Relaxed structures: LaNi2Ge2

In LaNi2Ge2, every Ge atom was replaced by Si or P. Each began in the structure of LaNi2Ge2, and the atoms and the lattice relaxed within its symmetry.

LaNi2Ge2 (I4/mmm), relaxed in PBE (VASP):
{"group": "I4/mmm", "cell": {"a": 4.216, "c": 9.924}, "sites": [["Ge", "4e", 0, 0, 0.3652], ["La", "2a", 0, 0, 0], ["Ni", "4d", 0, 0.5, 0.25]]}

LaNi2Si2 (I4/mmm), relaxed in PBE (VASP):
{"group": "I4/mmm", "cell": {"a": 4.124, "c": 9.661}, "sites": [["La", "2a", 0, 0, 0], ["Ni", "4d", 0, 0.5, 0.25], ["Si", "4e", 0, 0, 0.3674]]}

LaNi2P2 (I4/mmm), relaxed in PBE (VASP):
{"group": "I4/mmm", "cell": {"a": 4.01, "c": 9.652}, "sites": [["La", "2a", 0, 0, 0], ["Ni", "4d", 0, 0.5, 0.25], ["P", "4e", 0, 0, 0.3692]]}

LaNi2P2 (I4/mmm), held on the lattice of LaNi2Ge2, relaxed in PBE (VASP):
{"group": "I4/mmm", "cell": {"a": 4.216, "c": 9.924}, "sites": [["La", "2a", 0, 0, 0], ["Ni", "4d", 0, 0.5, 0.25], ["P", "4e", 0, 0, 0.3568]]}
